Crystal record: Al4Se4BrClI2 (P1)

This crystal was modelled from Al2Te2ClI (Cm) by replacing 50% of the Cl by Br in an ordered pattern, then replacing Te by Se.

Method
We optimised the atoms and lattice with plane-wave r2SCAN+D3(BJ) in our DFT code. We then ran G0W0@r2SCAN (VASP) on the result.

Computing times, on virtual CPUs of a shared Intel Xeon server
Method | k-points | One run
r2SCAN+D3(BJ) (our DFT code) | 4×4×3 | 2.3 min on 2 CPUs
r2SCAN+D3(BJ) (VASP) | 4×4×3 | not given
r2SCAN+D3(BJ)-ATM (our DFT code) | 4×4×3 | 2.4 min on 1 CPU
SCAN0 (VASP) | 2×2×2 | not given
HSE06+D3(BJ) (our DFT code) | 2×2×2 | 97 s on 1 CPU
G0W0@r2SCAN (VASP) | 2×2×2 | not given
evGW0@PBEsol (VASP) | 2×2×2 | not given
One run is the wall time to compute the 12-atom cell from scratch, at fixed geometry with those k-points, plus any analysis of its bands, orbitals and charges, which differs between methods. Semilocal runs correct the energies, forces and stresses of HSE06+D3(BJ) (our DFT code) for a coarse k-mesh, and a single run's time leaves them out.

An atom moved by 0.8 Å as the cell relaxed, so its bonds may not be those that it was built with. The cell's proportions changed by 57% as it relaxed. The G0W0@r2SCAN gap is rough, as its basis and k-mesh aren't fully converged. Spin-orbit coupling is left out of the properties listed below, though the crystal holds I. The formation energy's elemental references include the Br2 molecule and the I2 molecule.

Structure
data_Al4Se4BrClI2
_symmetry_space_group_name_H-M 'P1'
_symmetry_Int_Tables_number 1
_cell_length_a 7.63
_cell_length_b 7.716
_cell_length_c 7.944
_cell_angle_alpha 104.06
_cell_angle_beta 117.82
_cell_angle_gamma 104.65
loop_
_atom_site_label
_atom_site_fract_x
_atom_site_fract_y
_atom_site_fract_z
Al1 0.978 0.9908 0.985
Al2 0.9779 0.4908 0.9854
Al3 0.5909 0.1193 0.8864
Al4 0.5905 0.6192 0.8866
Br1 0.3439 0.6426 0.2256
Cl1 0.3183 0.1317 0.2083
Se1 0.8219 0.6434 0.7526
Se2 0.8219 0.1437 0.7522
Se3 0.744 0.4657 0.1195
Se4 0.7444 0.9661 0.1193
I1 0.1923 0.9525 0.6171
I2 0.1926 0.4514 0.6142

Properties
Method | Band gap (eV) | Formation energy (eV/atom) | Volume per atom (Å³)
r2SCAN+D3(BJ) | 2.39 | −1.143 | 30.24
G0W0@r2SCAN | 3.96 | n/a | n/a

In r2SCAN+D3(BJ) the gap is direct; the valence edge is mainly I p. The self-consistent evGW0@PBEsol in the program VASP gives a band gap of 3.67 eV.

Stability
At 0 K, r2SCAN+D3(BJ) finds no imaginary vibration at the zone centre.